Computed properties of InAl3As3Sb (Cm)

This crystal was modelled from InGa3As3Sb (Cm; itself made from GaAs by substitution) by replacing Ga by Al.

Structure relaxed by PBEsol in a DFT program. Also run on that structure: the hybrid HSE06 and r2SCAN+SOC.

Computing times, on virtual CPUs of a shared Intel Xeon (Granite Rapids) server
Method | k-points | One run
PBEsol | 7×7×4 | 3.3 min on 1 CPU
r2SCAN+SOC | 7×7×4 | 8.2 min on 2 CPUs
HSE06 | 4×4×2 | 7.5 min on 1 CPU
One run is the wall time to compute the 8-atom cell from scratch, at fixed geometry with those k-points, plus any analysis of its bands, orbitals and charges, which differs between methods.

The hardness isn't simulated, but is estimated as 0.151 times the shear modulus, by Teter's empirical rule. In tests on known covalent crystals, that was typically within 20% of the measured hardness, and at times 50% off. It leaves out the hardening of real samples by alloying, dopants and other defects.

The crystal is monoclinic (Cm). Its primitive cell in POSCAR format:
InAl3As3Sb
1.0
6.9073 -2.085 0.0132
6.9073 2.085 0.0132
-1.2422 0 7.0974
Al As In Sb
3 3 1 1
Direct
0.0067 0.0067 0.0166
0.7502 0.7502 0.2458
0.2412 0.2412 0.7505
0.6954 0.6954 0.5607
0.1881 0.1881 0.068
0.931 0.931 0.2961
0.5022 0.5022 0.4873
0.4351 0.4351 0.825

At 0 K, PBEsol finds no imaginary vibration at the zone centre.

Property | Method and value
Band gap (eV) | PBEsol gives 0.61, HSE06 gives 1.41, r2SCAN+SOC gives 1.05
Formation energy (eV/atom) | PBEsol gives −0.277
Volume per atom (Å³) | PBEsol gives 25.56
Bulk modulus (GPa) | PBEsol gives 62
Vickers hardness estimate (GPa) | PBEsol gives 4.9
Harmonic-mean electron mass (m_e) | PBEsol gives 0.086

In PBEsol the gap is direct; the valence edge is mainly Sb p and As p; the conduction edge is mainly Al s and As s. The tight-binding model GFN1-xTB has no result, as it failed a test of convergence.